Relaxed structures: Pb3Hf2TiO9

In Pb3Hf2TiO9, every Ti atom was replaced by Zr, Nb or Sn. Each began in the structure of Pb3Hf2TiO9, and the atoms and the lattice relaxed within its symmetry.

Pb3Hf2TiO9 (P4/mmm), unstable to distortion according to a learned potential, relaxed in r2SCAN (VASP):
{"group": "P4/mmm", "cell": {"a": 4.075, "c": 12.129}, "sites": [["Hf", "2h", 0.5, 0.5, 0.17], ["O", "1c", 0.5, 0.5, 0], ["O", "2e", 0, 0.5, 0.5], ["O", "2h", 0.5, 0.5, 0.3424], ["O", "4i", 0, 0.5, 0.1702], ["Pb", "1a", 0, 0, 0], ["Pb", "2g", 0, 0, 0.3437], ["Ti", "1d", 0.5, 0.5, 0.5]]}

Pb3Hf2ZrO9 (P4/mmm), unstable to distortion according to a learned potential, relaxed in r2SCAN (VASP):
{"group": "P4/mmm", "cell": {"a": 4.133, "c": 12.402}, "sites": [["Hf", "2h", 0.5, 0.5, 0.1659], ["O", "1c", 0.5, 0.5, 0], ["O", "2e", 0, 0.5, 0.5], ["O", "2h", 0.5, 0.5, 0.3314], ["O", "4i", 0, 0.5, 0.1659], ["Pb", "1a", 0, 0, 0], ["Pb", "2g", 0, 0, 0.3317], ["Zr", "1d", 0.5, 0.5, 0.5]]}

Pb3Hf2ZrO9 (P4/mmm), unstable to distortion according to a learned potential, relaxed in PBE (VASP):
{"group": "P4/mmm", "cell": {"a": 4.164, "c": 12.495}, "sites": [["Hf", "2h", 0.5, 0.5, 0.166], ["O", "1c", 0.5, 0.5, 0], ["O", "2e", 0, 0.5, 0.5], ["O", "2h", 0.5, 0.5, 0.3318], ["O", "4i", 0, 0.5, 0.166], ["Pb", "1a", 0, 0, 0], ["Pb", "2g", 0, 0, 0.332], ["Zr", "1d", 0.5, 0.5, 0.5]]}

Pb3Hf2NbO9 (P4/mmm), unstable to distortion according to a learned potential, relaxed in PBE (VASP):
{"group": "P4/mmm", "cell": {"a": 4.132, "c": 12.387}, "sites": [["Hf", "2h", 0.5, 0.5, 0.1678], ["Nb", "1d", 0.5, 0.5, 0.5], ["O", "1c", 0.5, 0.5, 0], ["O", "2e", 0, 0.5, 0.5], ["O", "2h", 0.5, 0.5, 0.3388], ["O", "4i", 0, 0.5, 0.1736], ["Pb", "1a", 0, 0, 0], ["Pb", "2g", 0, 0, 0.3315]]}

Pb3Hf2SnO9 (P4/mmm), unstable to distortion according to a learned potential, relaxed in r2SCAN (VASP):
{"group": "P4/mmm", "cell": {"a": 4.114, "c": 12.275}, "sites": [["Hf", "2h", 0.5, 0.5, 0.1672], ["O", "1c", 0.5, 0.5, 0], ["O", "2e", 0, 0.5, 0.5], ["O", "2h", 0.5, 0.5, 0.3351], ["O", "4i", 0, 0.5, 0.1668], ["Pb", "1a", 0, 0, 0], ["Pb", "2g", 0, 0, 0.3358], ["Sn", "1d", 0.5, 0.5, 0.5]]}

Pb3Hf2SnO9 (P4/mmm), unstable to distortion according to a learned potential, relaxed in PBE (VASP):
{"group": "P4/mmm", "cell": {"a": 4.153, "c": 12.377}, "sites": [["Hf", "2h", 0.5, 0.5, 0.167], ["O", "1c", 0.5, 0.5, 0], ["O", "2e", 0, 0.5, 0.5], ["O", "2h", 0.5, 0.5, 0.3347], ["O", "4i", 0, 0.5, 0.1665], ["Pb", "1a", 0, 0, 0], ["Pb", "2g", 0, 0, 0.3358], ["Sn", "1d", 0.5, 0.5, 0.5]]}
